Relaxed structures: Cs2PbBrI3

Biaxial strain was applied to Cs2PbBrI3 in the (001) plane. Positive strain is tensile. Indices refer to the conventional cell of the ordered crystal (Immm). On the tetragonal axes of the simpler crystal in which Br and I aren't told apart, (001) is of the type {001}. The atoms and the rest of the lattice relaxed, so that the only stress is the imposed one.

Cs2PbBrI3 (Immm), -0.8% biaxial strain in the (001) plane, relaxed in r2SCAN:
{"group": "Immm", "cell": {"a": 5.886, "b": 6.209, "c": 19.54}, "sites": [["Br", "2b", 0, 0.5, 0.5], ["Cs", "4i", 0, 0, 0.3618], ["I", "2d", 0, 0.5, 0], ["I", "4i", 0, 0, 0.1654], ["Pb", "2a", 0, 0, 0]]}

Cs2PbBrI3 (Immm), -0.8% biaxial strain in the (001) plane, relaxed in PBEsol:
{"group": "Immm", "cell": {"a": 5.813, "b": 6.125, "c": 19.142}, "sites": [["Br", "2b", 0, 0.5, 0.5], ["Cs", "4i", 0, 0, 0.3623], ["I", "2d", 0, 0.5, 0], ["I", "4i", 0, 0, 0.1663], ["Pb", "2a", 0, 0, 0]]}

Cs2PbBrI3 (Immm), +0.8% biaxial strain in the (001) plane, relaxed in r2SCAN:
{"group": "Immm", "cell": {"a": 5.981, "b": 6.309, "c": 19.405}, "sites": [["Br", "2b", 0, 0.5, 0.5], ["Cs", "4i", 0, 0, 0.363], ["I", "2d", 0, 0.5, 0], ["I", "4i", 0, 0, 0.1657], ["Pb", "2a", 0, 0, 0]]}

Cs2PbBrI3 (Immm), +0.8% biaxial strain in the (001) plane, relaxed in PBEsol:
{"group": "Immm", "cell": {"a": 5.907, "b": 6.224, "c": 19.011}, "sites": [["Br", "2b", 0, 0.5, 0.5], ["Cs", "4i", 0, 0, 0.3635], ["I", "2d", 0, 0.5, 0], ["I", "4i", 0, 0, 0.1667], ["Pb", "2a", 0, 0, 0]]}

Cs2PbBrI3 (Immm), +1.6% biaxial strain in the (001) plane, relaxed in r2SCAN:
{"group": "Immm", "cell": {"a": 6.029, "b": 6.359, "c": 19.338}, "sites": [["Br", "2b", 0, 0.5, 0.5], ["Cs", "4i", 0, 0, 0.3637], ["I", "2d", 0, 0.5, 0], ["I", "4i", 0, 0, 0.166], ["Pb", "2a", 0, 0, 0]]}

Cs2PbBrI3 (Immm), +1.6% biaxial strain in the (001) plane, relaxed in PBEsol:
{"group": "Immm", "cell": {"a": 5.954, "b": 6.273, "c": 18.945}, "sites": [["Br", "2b", 0, 0.5, 0.5], ["Cs", "4i", 0, 0, 0.3642], ["I", "2d", 0, 0.5, 0], ["I", "4i", 0, 0, 0.167], ["Pb", "2a", 0, 0, 0]]}

Cs2PbBrI3 (Immm), +1.6% biaxial strain in the (001) plane, other dimensions held, relaxed in r2SCAN:
{"group": "Immm", "cell": {"a": 6.029, "b": 6.359, "c": 19.474}, "sites": [["Br", "2b", 0, 0.5, 0.5], ["Cs", "4i", 0, 0, 0.3633], ["I", "2d", 0, 0.5, 0], ["I", "4i", 0, 0, 0.1652], ["Pb", "2a", 0, 0, 0]]}

Cs2PbBrI3 (Immm), +1.6% biaxial strain in the (001) plane, other dimensions held, relaxed in PBEsol:
{"group": "Immm", "cell": {"a": 5.954, "b": 6.273, "c": 19.077}, "sites": [["Br", "2b", 0, 0.5, 0.5], ["Cs", "4i", 0, 0, 0.3637], ["I", "2d", 0, 0.5, 0], ["I", "4i", 0, 0, 0.1663], ["Pb", "2a", 0, 0, 0]]}
